Relaxed structures: Si3N4

The amount of B in Si3N4 was varied, by putting it in place of one Si atom in cells of 28 and 14 atoms. In each cell the atoms and the lattice relaxed.

B substituting for Si in Si3N4 (P63/m), 8.33% B, spin-polarized, relaxed in PBEsol (Quantum ESPRESSO):
28
Lattice="0 0 -5.7678 3.7893 -6.5411 0 -3.7924 -6.5429 0" pbc="T T T"
N -1.041 -10.91 -5.051
N 2.426 -8.499 -5.031
N -1.381 -6.813 -4.954
Si 1.352 -5.39 -5.044
Si -1.591 -5.089 -5.018
N -0.015 -4.345 -5.035
Si 0.253 -2.623 -5.017
Si -0.254 -10.374 -3.605
N -0.096 -8.64 -3.605
Si 1.544 -8.045 -3.605
B -1.387 -7.701 -3.605
N 1.414 -6.328 -3.605
N -2.453 -4.551 -3.605
N 1.117 -2.1 -3.605
N -1.381 -6.813 -2.256
N -1.041 -10.91 -2.159
N 2.426 -8.499 -2.179
Si 1.352 -5.39 -2.166
Si -1.591 -5.089 -2.192
N -0.015 -4.345 -2.175
Si 0.253 -2.623 -2.193
Si -0.202 -10.463 -0.721
N 0.026 -8.745 -0.721
Si 1.617 -8.059 -0.721
Si -1.362 -7.677 -0.721
N 1.386 -6.342 -0.721
N -2.427 -4.667 -0.721
N 1.027 -2.148 -0.721

B substituting for Si in Si3N4 (P63/m), 16.7% B, spin-polarized, relaxed in PBEsol (Quantum ESPRESSO):
14
Lattice="0 0 -2.8664 3.7677 -6.4693 0 -3.7673 -6.4689 0" pbc="T T T"
N -1.038 -10.774 -2.15
N 2.411 -8.391 -2.15
N -1.349 -6.82 -2.15
Si 1.335 -5.311 -2.15
Si -1.574 -5.077 -2.15
N -0.025 -4.274 -2.15
Si 0.278 -2.55 -2.15
Si -0.226 -10.291 -0.717
N -0.066 -8.565 -0.717
Si 1.554 -7.953 -0.717
B -1.352 -7.662 -0.717
N 1.379 -6.246 -0.717
N -2.437 -4.598 -0.717
N 1.113 -2.054 -0.717
